Relaxed structures: Sc6CdIn

One point defect at a time was put into Sc6CdIn: Cd-on-Sc antisite (site 2 of 2); Cd interstitial; C interstitial. The perfect cell has 24 atoms. Its lattice was held, and the atoms relaxed.

A neutral Cd-on-Sc antisite (site 2 of 2) in Sc6CdIn (P-6m2), 24-atom cell, relaxed in PBEsol:
24
Lattice="3.1638 5.4799 5.1233 -6.3276 0 5.1233 3.1638 -5.4799 5.1233" pbc="T T T"
In -0.034 0.006 0.042
Sc -0.029 -1.804 2.587
Sc -1.58 0.919 2.572
Sc 1.548 0.937 2.584
Sc 1.593 -2.682 5.15
Sc -3.223 -0.033 5.081
In -0.019 -0.011 5.123
Sc -1.527 2.721 5.097
Sc 1.572 2.787 5.124
Cd -1.549 -4.548 7.685
Cd -3.218 -1.77 7.679
Sc 0.006 -1.827 7.674
Cd 3.194 -1.809 7.685
Sc -1.577 0.876 7.66
Sc 1.585 0.872 7.662
Cd 0.022 3.578 7.691
Sc -1.591 -2.764 10.203
Sc -3.128 -0.033 10.246
In -0.012 -0.032 10.204
Sc -1.6 2.73 10.247
Sc 3.139 0.005 10.291
Sc 1.523 2.705 10.289
Sc 0.069 -1.762 12.792
Sc -1.492 0.941 12.825

A neutral Cd interstitial in Sc6CdIn (P-6m2), 24-atom cell, relaxed in PBEsol:
25
Lattice="3.1638 5.4799 5.1233 -6.3276 0 5.1233 3.1638 -5.4799 5.1233" pbc="T T T"
Sc -1.63 0.719 2.389
Sc 1.44 0.823 2.481
In -0.074 -0.121 4.993
Sc 3.057 0.054 4.962
Sc 1.653 -2.804 5.122
In -6.271 0.015 5.113
Sc -3.076 -0.158 5.295
Sc 1.018 2.507 5.575
Sc -0.199 -1.526 7.534
Sc -1.603 1.313 7.508
Cd 2.955 -1.843 7.564
Cd -3.191 -1.833 7.736
Sc 3.258 3.567 7.719
Sc 1.733 0.781 7.753
Sc -1.33 -4.169 8.093
Cd 0.367 3.579 8.109
Cd -3.916 3.296 8.471
Sc 1.326 -2.9 9.712
In -0.207 0.153 9.946
Sc 3.27 -0.148 10.137
Sc -1.665 2.806 10.234
Sc 1.608 2.468 10.408
Sc -1.49 -2.497 10.541
Sc 1.203 -1.138 12.025
Sc -1.4 0.737 12.705

A neutral C interstitial in Sc6CdIn (P-6m2), 24-atom cell, relaxed in PBEsol:
{"group": "R3", "cell": {"a": 10.96, "c": 15.37}, "sites": [["C", "3a", 0, 0, 0.5829], ["Cd", "9b", 0.0009, 0.3341, 0.4996], ["In", "9b", 0.0018, 0.6683, 0.3338], ["Sc", "9b", 0.0004, 0.1696, 0.0017], ["Sc", "9b", 0.0006, 0.8307, 0.1653], ["Sc", "9b", 0.0011, 0.1644, 0.6667], ["Sc", "9b", 0.1647, 0.4973, 0.9959], ["Sc", "9b", 0.165, 0.6679, 0.504], ["Sc", "9b", 0.1651, 0.1645, 0.4997]]}
